Relaxed structures: PtPdNi2Si4

In PtPdNi2Si4, every Ni atom was replaced by Co, Ru or Ir. Each began in the structure of PtPdNi2Si4, and the atoms and the lattice relaxed within its symmetry.

PtPdCo2Si4 (Pm), relaxed in PBE (VASP):
{"group": "Pm", "cell": {"a": 5.343, "b": 3.383, "c": 5.972, "beta": 90.05}, "sites": [["Co", "1a", 0.0051, 0, 0.2028], ["Co", "1b", 0.4945, 0.5, 0.699], ["Pd", "1b", 0.9894, 0.5, 0.8099], ["Pt", "1a", 0.5093, 0, 0.3063], ["Si", "1a", 0.1873, 0, 0.5741], ["Si", "1a", 0.6673, 0, 0.9172], ["Si", "1b", 0.3158, 0.5, 0.0705], ["Si", "1b", 0.8314, 0.5, 0.4202]]}

PtPdIr2Si4 (Pm), relaxed in PBE (VASP):
{"group": "Pm", "cell": {"a": 5.475, "b": 3.554, "c": 6.09, "beta": 90.13}, "sites": [["Ir", "1a", 0.9988, 0, 0.203], ["Ir", "1b", 0.4994, 0.5, 0.6986], ["Pd", "1b", 0.9977, 0.5, 0.8049], ["Pt", "1a", 0.5002, 0, 0.2991], ["Si", "1a", 0.1881, 0, 0.5789], ["Si", "1a", 0.6754, 0, 0.9189], ["Si", "1b", 0.3172, 0.5, 0.0757], ["Si", "1b", 0.8232, 0.5, 0.4208]]}

PtPdRu2Si4 (Pm), held on the lattice of PtPdNi2Si4, relaxed in PBE (VASP):
{"group": "Pm", "cell": {"a": 5.419, "b": 3.462, "c": 5.884, "beta": 90.05}, "sites": [["Pd", "1b", 0.9893, 0.5, 0.807], ["Pt", "1a", 0.5094, 0, 0.3032], ["Ru", "1a", 0.0089, 0, 0.1985], ["Ru", "1b", 0.4899, 0.5, 0.6953], ["Si", "1a", 0.1794, 0, 0.5771], ["Si", "1a", 0.6736, 0, 0.9217], ["Si", "1b", 0.3244, 0.5, 0.0733], ["Si", "1b", 0.8251, 0.5, 0.4239]]}
